Relaxed structures: Mg2ScWO6

In Mg2ScWO6, every Sc atom was replaced by Y, La, Yb or Lu. Each began in the structure of Mg2ScWO6, and the atoms and the lattice relaxed within its symmetry.

Mg2ScWO6 (R3), relaxed in r2SCAN (VASP):
{"group": "R3", "cell": {"a": 5.201, "c": 13.938}, "sites": [["Mg", "3a", 0, 0, 0.2073], ["Mg", "3a", 0, 0, 0.9958], ["O", "9b", 0.0079, 0.299, 0.5977], ["O", "9b", 0.0112, 0.6379, 0.7691], ["Sc", "3a", 0, 0, 0.7096], ["W", "3a", 0, 0, 0.5044]]}

Mg2ScWO6 (R3), relaxed in PBEsol (VASP):
{"group": "R3", "cell": {"a": 5.2, "c": 13.892}, "sites": [["Mg", "3a", 0, 0, 0.208], ["Mg", "3a", 0, 0, 0.9957], ["O", "9b", 0.0081, 0.2976, 0.5978], ["O", "9b", 0.0106, 0.6385, 0.7688], ["Sc", "3a", 0, 0, 0.7099], ["W", "3a", 0, 0, 0.5042]]}

Mg2ScWO6 (R3), relaxed in vdW-DF-cx (SIESTA):
{"group": "R3", "cell": {"a": 5.246, "c": 13.893}, "sites": [["Mg", "3a", 0, 0, 0.7797], ["Mg", "3a", 0, 0, 0.9944], ["O", "9b", 0.0379, 0.6947, 0.554], ["O", "9b", 0.047, 0.3723, 0.0578], ["Sc", "3a", 0, 0, 0.2782], ["W", "3a", 0, 0, 0.4859]]}

Mg2YWO6 (R3), relaxed in PBEsol (VASP):
{"group": "R3", "cell": {"a": 5.302, "c": 13.984}, "sites": [["Mg", "3a", 0, 0, 0.208], ["Mg", "3a", 0, 0, 0.9955], ["O", "9b", 0.0095, 0.6075, 0.7674], ["O", "9b", 0.0169, 0.3056, 0.5949], ["W", "3a", 0, 0, 0.5065], ["Y", "3a", 0, 0, 0.7207]]}

Mg2LaWO6 (R3), relaxed in PBEsol (VASP):
{"group": "R3", "cell": {"a": 5.388, "c": 13.911}, "sites": [["La", "3a", 0, 0, 0.7471], ["Mg", "3a", 0, 0, 0.0075], ["Mg", "3a", 0, 0, 0.2187], ["O", "9b", 0.0066, 0.5726, 0.7764], ["O", "9b", 0.014, 0.3779, 0.2676], ["W", "3a", 0, 0, 0.5206]]}

Mg2YbWO6 (R3), relaxed in PBEsol (VASP):
{"group": "R3", "cell": {"a": 5.248, "c": 13.872}, "sites": [["Mg", "3a", 0, 0, 0.7795], ["Mg", "3a", 0, 0, 0.993], ["O", "9b", 0.0492, 0.3641, 0.0619], ["O", "9b", 0.0806, 0.7433, 0.5555], ["W", "3a", 0, 0, 0.4836], ["Yb", "3a", 0, 0, 0.2656]]}

Mg2LuWO6 (R3), relaxed in PBEsol (VASP):
{"group": "R3", "cell": {"a": 5.273, "c": 14.013}, "sites": [["Lu", "3a", 0, 0, 0.2833], ["Mg", "3a", 0, 0, 0.0047], ["Mg", "3a", 0, 0, 0.7923], ["O", "9b", 0.0442, 0.3641, 0.0708], ["O", "9b", 0.0583, 0.7145, 0.5652], ["W", "3a", 0, 0, 0.4943]]}

Mg2LuWO6 (R3), relaxed in vdW-DF-cx (SIESTA):
{"group": "R3", "cell": {"a": 5.322, "c": 13.987}, "sites": [["Lu", "3a", 0, 0, 0.2815], ["Mg", "3a", 0, 0, 0.0052], ["Mg", "3a", 0, 0, 0.7901], ["O", "9b", 0.0478, 0.3663, 0.0709], ["O", "9b", 0.0585, 0.7155, 0.5658], ["W", "3a", 0, 0, 0.4953]]}

Mg2YbWO6 (R3), held on the lattice of Mg2ScWO6, relaxed in r2SCAN (VASP):
{"group": "R3", "cell": {"a": 5.202, "c": 13.935}, "sites": [["Mg", "3a", 0, 0, 0.2082], ["Mg", "3a", 0, 0, 0.9964], ["O", "9b", 0.0053, 0.5896, 0.7674], ["O", "9b", 0.0181, 0.305, 0.5936], ["W", "3a", 0, 0, 0.5061], ["Yb", "3a", 0, 0, 0.7238]]}

Mg2YbWO6 (R3), held on the lattice of Mg2ScWO6, relaxed in PBEsol (VASP):
{"group": "R3", "cell": {"a": 5.2, "c": 13.892}, "sites": [["Mg", "3a", 0, 0, 0.0072], ["Mg", "3a", 0, 0, 0.22], ["O", "9b", 0.0052, 0.5901, 0.7778], ["O", "9b", 0.0181, 0.3039, 0.6049], ["W", "3a", 0, 0, 0.5168], ["Yb", "3a", 0, 0, 0.7343]]}
